Relaxed structures: ZrTaNb2N4

Biaxial strain was applied to ZrTaNb2N4 in the (001) plane. Positive strain is tensile. Indices refer to the conventional cell of the ordered crystal (Pmm2). On the hexagonal axes of the simpler crystal in which Zr and Ta aren't told apart, (001) is of the type {10-10}. The atoms and the rest of the lattice relaxed, so that the only stress is the imposed one.

ZrTaNb2N4 (Pmm2), relaxed in r2SCAN (VASP):
{"group": "Pmm2", "cell": {"a": 3.012, "b": 5.57, "c": 5.228}, "sites": [["N", "2g", 0, 0.2532, 0.9929], ["N", "2h", 0.5, 0.2574, 0.5069], ["Nb", "1b", 0, 0.5, 0.6675], ["Nb", "1d", 0.5, 0.5, 0.1662], ["Ta", "1c", 0.5, 0, 0.833], ["Zr", "1a", 0, 0, 0.3336]]}

ZrTaNb2N4 (Pmm2), relaxed in PBEsol (VASP):
{"group": "Pmm2", "cell": {"a": 2.998, "b": 5.506, "c": 5.203}, "sites": [["N", "2g", 0, 0.2532, 0.9931], ["N", "2h", 0.5, 0.2573, 0.5068], ["Nb", "1b", 0, 0.5, 0.6675], ["Nb", "1d", 0.5, 0.5, 0.1665], ["Ta", "1c", 0.5, 0, 0.8327], ["Zr", "1a", 0, 0, 0.3336]]}

ZrTaNb2N4 (Pmm2), -1% biaxial strain in the (001) plane, relaxed in r2SCAN (VASP):
{"group": "Pmm2", "cell": {"a": 2.982, "b": 5.515, "c": 5.26}, "sites": [["N", "2g", 0, 0.2531, 0.9931], ["N", "2h", 0.5, 0.2571, 0.5069], ["Nb", "1b", 0, 0.5, 0.6683], ["Nb", "1d", 0.5, 0.5, 0.167], ["Ta", "1c", 0.5, 0, 0.8321], ["Zr", "1a", 0, 0, 0.3327]]}

ZrTaNb2N4 (Pmm2), -1% biaxial strain in the (001) plane, relaxed in PBEsol (VASP):
{"group": "Pmm2", "cell": {"a": 2.968, "b": 5.451, "c": 5.238}, "sites": [["N", "2g", 0, 0.2531, 0.9933], ["N", "2h", 0.5, 0.2569, 0.5067], ["Nb", "1b", 0, 0.5, 0.6686], ["Nb", "1d", 0.5, 0.5, 0.1676], ["Ta", "1c", 0.5, 0, 0.8315], ["Zr", "1a", 0, 0, 0.3324]]}

ZrTaNb2N4 (Pmm2), -2% biaxial strain in the (001) plane, relaxed in r2SCAN (VASP):
{"group": "Pmm2", "cell": {"a": 2.952, "b": 5.459, "c": 5.296}, "sites": [["N", "2g", 0, 0.2531, 0.9932], ["N", "2h", 0.5, 0.2566, 0.5068], ["Nb", "1b", 0, 0.5, 0.6695], ["Nb", "1d", 0.5, 0.5, 0.1681], ["Ta", "1c", 0.5, 0, 0.8308], ["Zr", "1a", 0, 0, 0.3315]]}

ZrTaNb2N4 (Pmm2), -2% biaxial strain in the (001) plane, relaxed in PBEsol (VASP):
{"group": "Pmm2", "cell": {"a": 2.939, "b": 5.396, "c": 5.274}, "sites": [["N", "2g", 0, 0.253, 0.9934], ["N", "2h", 0.5, 0.2566, 0.5067], ["Nb", "1b", 0, 0.5, 0.6699], ["Nb", "1d", 0.5, 0.5, 0.1689], ["Ta", "1c", 0.5, 0, 0.8301], ["Zr", "1a", 0, 0, 0.331]]}

ZrTaNb2N4 (Pmm2), -3% biaxial strain in the (001) plane, relaxed in r2SCAN (VASP):
{"group": "Pmm2", "cell": {"a": 2.922, "b": 5.403, "c": 5.331}, "sites": [["N", "2g", 0, 0.253, 0.9933], ["N", "2h", 0.5, 0.2563, 0.5068], ["Nb", "1b", 0, 0.5, 0.6709], ["Nb", "1d", 0.5, 0.5, 0.1696], ["Ta", "1c", 0.5, 0, 0.8293], ["Zr", "1a", 0, 0, 0.33]]}

ZrTaNb2N4 (Pmm2), -3% biaxial strain in the (001) plane, relaxed in PBEsol (VASP):
{"group": "Pmm2", "cell": {"a": 2.909, "b": 5.341, "c": 5.309}, "sites": [["N", "2g", 0, 0.253, 0.9935], ["N", "2h", 0.5, 0.2563, 0.5067], ["Nb", "1b", 0, 0.5, 0.6713], ["Nb", "1d", 0.5, 0.5, 0.1703], ["Ta", "1c", 0.5, 0, 0.8286], ["Zr", "1a", 0, 0, 0.3296]]}

ZrTaNb2N4 (Pmm2), -3% biaxial strain in the (001) plane, other dimensions held, relaxed in r2SCAN (VASP):
{"group": "Pmm2", "cell": {"a": 2.922, "b": 5.403, "c": 5.228}, "sites": [["N", "2g", 0, 0.2531, 0.9937], ["N", "2h", 0.5, 0.2565, 0.5064], ["Nb", "1b", 0, 0.5, 0.6698], ["Nb", "1d", 0.5, 0.5, 0.1688], ["Ta", "1c", 0.5, 0, 0.8304], ["Zr", "1a", 0, 0, 0.331]]}

ZrTaNb2N4 (Pmm2), -3% biaxial strain in the (001) plane, other dimensions held, relaxed in PBEsol (VASP):
{"group": "Pmm2", "cell": {"a": 2.909, "b": 5.341, "c": 5.203}, "sites": [["N", "2g", 0, 0.253, 0.9938], ["N", "2h", 0.5, 0.2565, 0.5062], ["Nb", "1b", 0, 0.5, 0.67], ["Nb", "1d", 0.5, 0.5, 0.1694], ["Ta", "1c", 0.5, 0, 0.8298], ["Zr", "1a", 0, 0, 0.3307]]}
